Relaxed structures: Y2AgSe

Films of Y2AgSe with (110) faces were cut to different thicknesses. Each has the bulk's composition, and bare surfaces. Indices refer to the conventional cell of the ordered crystal (Cmcm). The in-plane lattice was held at the bulk's, and all atoms relaxed.

The (110) surface of Y2AgSe (Cmcm), 3.9 Å film, relaxed in r2SCAN:
8
Lattice="4.1814 0 0 0 11.7993 0 0 0 16.3441" pbc="T T F"
Y 1.045 1.635 6.805
Se 1.045 4.519 6.778
Y 1.045 7.194 7.768
Ag 1.045 10.479 7.843
Ag 3.136 0.642 8.501
Y 3.136 3.926 8.576
Y 3.136 9.486 9.539
Se 3.136 6.601 9.566

The (110) surface of Y2AgSe (Cmcm), 3.9 Å film, relaxed in PBEsol:
8
Lattice="4.1581 0 0 0 11.652 0 0 0 16.3441" pbc="T T F"
Y 1.04 1.616 6.789
Se 1.04 4.459 6.773
Y 1.04 7.096 7.807
Ag 1.04 10.357 7.88
Ag 3.119 0.625 8.464
Y 3.119 3.886 8.537
Se 3.119 6.523 9.572
Y 3.119 9.366 9.555

The (110) surface of Y2AgSe (Cmcm), 7.8 Å film, relaxed in r2SCAN:
16
Lattice="4.1814 0 0 0 11.7993 0 0 0 20.2347" pbc="T T F"
Y 1.045 1.676 6.701
Se 1.045 4.46 6.816
Y 1.045 7.194 7.588
Ag 1.045 10.401 7.839
Ag 3.136 0.546 8.305
Y 3.136 3.857 8.824
Se 3.136 6.671 9.397
Y 3.136 9.511 9.757
Y 1.045 0.932 10.478
Se 1.045 3.772 10.838
Y 1.045 6.586 11.411
Ag 1.045 9.897 11.93
Ag 3.136 0.042 12.396
Y 3.136 3.249 12.647
Se 3.136 5.982 13.418
Y 3.136 8.766 13.534

The (110) surface of Y2AgSe (Cmcm), 7.8 Å film, relaxed in PBEsol:
16
Lattice="4.1581 0 0 0 11.652 0 0 0 20.2347" pbc="T T F"
Y 1.04 1.695 6.76
Se 1.04 4.441 6.844
Y 1.04 7.124 7.673
Ag 1.04 10.315 7.91
Ag 3.119 0.548 8.323
Y 3.119 3.872 8.83
Se 3.119 6.616 9.442
Y 3.119 9.394 9.806
Y 1.04 0.918 10.429
Se 1.04 3.696 10.792
Y 1.04 6.44 11.405
Ag 1.04 9.764 11.912
Ag 3.119 11.649 12.325
Y 3.119 3.188 12.562
Se 3.119 5.87 13.391
Y 3.119 8.617 13.475

The (110) surface of Y2AgSe (Cmcm), 11.7 Å film, relaxed in r2SCAN:
24
Lattice="4.1814 0 0 0 11.7993 0 0 0 24.1252" pbc="T T F"
Y 1.045 1.714 6.614
Se 1.045 4.498 6.817
Y 1.045 7.256 7.582
Ag 1.045 10.456 7.813
Ag 3.136 0.6 8.218
Y 3.136 3.896 8.79
Se 3.136 6.691 9.363
Y 3.136 9.543 9.734
Y 1.045 0.933 10.342
Se 1.045 3.749 10.826
Y 1.045 6.578 11.337
Ag 1.045 9.814 11.907
Ag 3.136 11.749 12.218
Y 3.136 3.186 12.788
Se 3.136 6.015 13.299
Y 3.136 8.831 13.783
Y 1.045 0.221 14.391
Se 1.045 3.073 14.762
Y 1.045 5.867 15.335
Ag 1.045 9.164 15.908
Ag 3.136 11.108 16.312
Y 3.136 2.507 16.543
Se 3.136 5.266 17.308
Y 3.136 8.05 17.511

The (110) surface of Y2AgSe (Cmcm), 11.7 Å film, relaxed in PBEsol:
24
Lattice="4.1581 0 0 0 11.652 0 0 0 24.1252" pbc="T T F"
Y 1.04 1.713 6.712
Se 1.04 4.457 6.891
Y 1.04 7.169 7.677
Ag 1.04 10.343 7.891
Ag 3.119 0.585 8.277
Y 3.119 3.888 8.85
Se 3.119 6.633 9.422
Y 3.119 9.431 9.787
Y 1.04 0.926 10.354
Se 1.04 3.689 10.836
Y 1.04 6.458 11.356
Ag 1.04 9.698 11.915
Ag 3.119 11.596 12.21
Y 3.119 3.184 12.769
Se 3.119 5.953 13.289
Y 3.119 8.716 13.771
Y 1.04 0.211 14.338
Se 1.04 3.009 14.703
Y 1.04 5.754 15.275
Ag 1.04 9.057 15.848
Ag 3.119 10.95 16.234
Y 3.119 2.473 16.449
Se 3.119 5.185 17.234
Y 3.119 7.929 17.413
